Relaxed structures: BaPbSn2F8

Sheets with different numbers of (100) layers were taken from layered BaPbSn2F8, stacked as in the bulk. Indices refer to the conventional cell of the ordered crystal (C2/m). Each sheet stands free in vacuum, and its atoms and in-plane lattice relaxed.

A sheet of BaPbSn2F8 (C2/m), 1 layer, unstable to distortion according to a learned potential, relaxed in rev-vdW-DF2 (Quantum ESPRESSO):
12
Lattice="7.5994 0 0 0 4.3601 0 0 0 19.4746" pbc="T T F"
Sn 6.903 2.18 6.504
F 6.93 0 7.139
F 5.105 2.18 7.478
F 0.317 2.18 8.358
F 2.382 0 9.361
Pb 0 0 9.737
Ba 3.8 2.18 9.737
F 5.218 0 10.114
F 7.282 2.18 11.117
F 2.495 2.18 11.997
F 0.67 0 12.336
Sn 0.696 2.18 12.97

A sheet of BaPbSn2F8 (C2/m), 2 layers, relaxed in rev-vdW-DF2 (Quantum ESPRESSO):
24
Lattice="7.3157 0 0 0 4.3354 0 0 0 27.0499" pbc="T T F"
Sn 6.104 2.168 6.932
F 4.097 2.168 7.297
F 6.131 0 7.588
F 6.251 2.168 9.084
F 1.954 0 9.278
Ba 3.372 2.168 9.835
Pb 7.09 0 10.223
F 4.643 0 10.666
F 0.861 2.168 11.132
F 3.183 2.168 12.564
F 0.407 0 12.692
Sn 1.181 2.168 13.362
Sn 4.665 0 13.688
F 5.439 2.168 14.358
F 2.663 0 14.486
F 4.985 0 15.918
F 1.203 2.168 16.384
Pb 6.072 2.168 16.827
Ba 2.474 0 17.215
F 3.892 2.168 17.772
F 6.911 0 17.966
F 7.031 2.168 19.462
F 1.749 0 19.753
Sn 7.058 0 20.117
